Mn4HgGaO7 (P63/mmc)

The starting structure is that of Zn4InGaO7 (P63/mmc), with Zn replaced by Mn, and In replaced by Hg.

VASP relaxed the atoms and the lattice in PBE+U, with PBE PAW potentials (O, Mn_pv, Ga_d, Hg), a 520 eV cutoff, Gaussian smearing of 0.05 eV, U = 3.9 eV on Mn d and 8×8×1 k-points along the computed cell's own vectors. r2SCAN was run once at that geometry, with no U, from the same starting spins. The spins are collinear and spin–orbit coupling is left out, so no moment has an orbital part. An atom's moment is the part within a sphere round it, so the atoms' moments needn't add up to the cell's. In a test, such moments on V to Ni lay typically 0.2 to 0.4 μB from measured ordered moments. In a test, a search of spin orders like the one below ended with antiparallel spins for three in four known antiferromagnets, and with parallel ones for seven in eight ferromagnets.

Computing times, on virtual CPUs of a shared server
Method | k-points | Work | Runs | Total CPU time
PBE+U (VASP) | 8×8×1 | 1 cell of 26 atoms, relaxed | 5 | 7.5 h
r2SCAN (VASP) | 8×8×1 | 1 cell of 26 atoms, fixed geometry | 1 | 90 min
A total includes any relaxation, mostly from another method's geometry, and further runs for band edges, spin states, other properties or references, whose cells and meshes can differ.

In a metal, r2SCAN tends to overstate moments. The PBE+U formation energy is against the pure elements, each relaxed by the same method but with no U on Mn. It includes the fitted corrections of Wang et al. (2021) that the Materials Project uses: −0.687 eV for each O and −1.668 eV for each Mn. In a test on known compounds, such values lay typically 0.05 eV per atom from measured enthalpies, and over 0.18 in one case of ten. It doesn't show whether the crystal is stable against other compounds.

The crystal is hexagonal (P63/mmc). Its 26-atom cell in extended XYZ format, in Å:
26
Lattice="3.4789 0 0 -1.7394 3.0128 0 0 0 34.0705" pbc="T T T"
O 0 2.009 32.864
O 1.739 1.004 1.207
O 1.739 1.004 15.829
O 0 2.009 18.242
O 0 0 30.187
O 0 0 3.884
O 0 0 13.152
O 0 0 20.919
O 0 2.009 27.5
O 1.739 1.004 6.571
O 1.739 1.004 10.465
O 0 2.009 23.606
O 0 0 25.553
O 0 0 8.518
Mn 0 2.009 30.903
Mn 1.739 1.004 3.168
Mn 1.739 1.004 13.867
Mn 0 2.009 20.203
Mn 0 0 28.109
Mn 0 0 5.962
Mn 0 0 11.073
Mn 0 0 22.997
Ga 0 2.009 25.553
Ga 1.739 1.004 8.518
Hg 0 0 0
Hg 0 0 17.035

Spin moments in μB, in the same order of atoms:
PBE+U: −0.22 −0.22 −0.22 −0.22 0.04 0.04 0.04 0.04 0.07 0.07 0.07 0.07 0.03 0.03 4.50 4.50 4.50 4.50 4.59 4.59 4.59 4.59 0.03 0.03 −0.08 −0.08
r2SCAN: −0.16 −0.16 −0.16 −0.16 0.11 0.11 0.11 0.11 0.12 0.12 0.12 0.12 0.04 0.04 4.34 4.34 4.34 4.34 4.49 4.49 4.49 4.49 0.03 0.03 −0.04 −0.04

Net spin moment of the 26-atom cell: PBE+U gives 38.00 μB, r2SCAN gives 38.00 μB
Formation energy: PBE+U gives −1.703 eV/atom
Volume: PBE+U gives 13.73 Å³ per atom

In PBE+U the state given has parallel spins, and no gap or one of under 0.1 eV. Its spins started with sizes of 5 μB on Mn. The crystal was first relaxed from a start with parallel spins, and two other patterns of signs were then tried at that geometry. The first state is the one given. The nearest other had antiparallel spins that cancel, and lay 5 meV per atom of Mn above it. So small a difference leaves the true order open. The relaxation kept the symmetry of the atoms and their starting spins. Any distortions of under 0.02 Å were then averaged out.